Relaxed structures: Ga2Al2AsSb3

In Ga2Al2AsSb3, a fraction x of the Al atoms was replaced by In. Every composition used one cell of 8 atoms with 2 of these sites, and the atoms and the lattice relaxed.

Ga2Al2AsSb3 (Cm), relaxed in PBEsol:
{"group": "Cm", "cell": {"a": 14.099, "b": 4.26, "c": 7.362, "beta": 100.17}, "sites": [["Al", "2a", 0.0115, 0, 0.002], ["Al", "2a", 0.2448, 0.5, 0.2338], ["As", "2a", 0.1894, 0, 0.0635], ["Ga", "2a", 0.2474, 0, 0.763], ["Ga", "2a", 0.4964, 0, 0.5004], ["Sb", "2a", 0.1862, 0.5, 0.563], ["Sb", "2a", 0.4362, 0.5, 0.3064], ["Sb", "2a", 0.4382, 0, 0.8179]]}

Ga2AlInAsSb3 (Cm), relaxed in PBEsol:
{"group": "Cm", "cell": {"a": 14.363, "b": 4.313, "c": 7.483, "beta": 100.06}, "sites": [["Al", "2a", 0.2467, 0.5, 0.2374], ["As", "2a", 0.1982, 0, 0.0659], ["Ga", "2a", 0.2453, 0, 0.7589], ["Ga", "2a", 0.4971, 0, 0.5005], ["In", "2a", 0.0118, 0, 0.0037], ["Sb", "2a", 0.184, 0.5, 0.5617], ["Sb", "2a", 0.4323, 0, 0.8034], ["Sb", "2a", 0.4346, 0.5, 0.3185]]}
